TaSi4C4Sn (R3m)

This crystal was modelled from GeSi4C4Sn (R3m; itself made from SiC by substitution) by replacing Ge by Ta.

We optimised the atoms and lattice with plane-wave rev-vdW-DF2 in VASP, keeping the symmetry.

Computing times, on virtual CPUs of a shared server
Method | k-points | One run
rev-vdW-DF2 (VASP) | 11×11×11 | 2.4 min on 6 CPUs
LAK (VASP) | 11×11×11 | 7.6 min on 4 CPUs
One run is the wall time to compute the 10-atom cell from scratch, at fixed geometry with those k-points, plus any analysis of its bands, orbitals and charges, which differs between methods.

A machine-learned potential finds that this structure, once disturbed, distorts and gains at least 103 meV per atom. The density of states is a broadened average over interpolated bands, and can be 20% or more from the value at the Fermi level itself. The formation energy's elemental references include diamond-cubic C.

Method | Formation energy (eV/atom) | Volume per atom (Å³) | Density of states at E_F (states/eV per atom)
rev-vdW-DF2 | 0.015 | 12.79 | 0.35

It has no band gap in rev-vdW-DF2, and the states at the Fermi level are mainly Ta d.

{"space_group": "R3m (No. 160, hexagonal axes)", "abc_angstrom": [3.089, 3.089, 46.448], "angles": [90, 90, 120], "sites": [["C", "3a", 0, 0, 0.8475], ["C", "3a", 0, 0, 0.4059], ["C", "3a", 0, 0, 0.1272], ["C", "3a", 0, 0, 0.0182], ["Si", "3a", 0, 0, 0.6704], ["Si", "3a", 0, 0, 0.4465], ["Si", "3a", 0, 0, 0.1677], ["Si", "3a", 0, 0, 0.0586], ["Ta", "3a", 0, 0, 0.6128], ["Sn", "3a", 0, 0, 0.8951]]}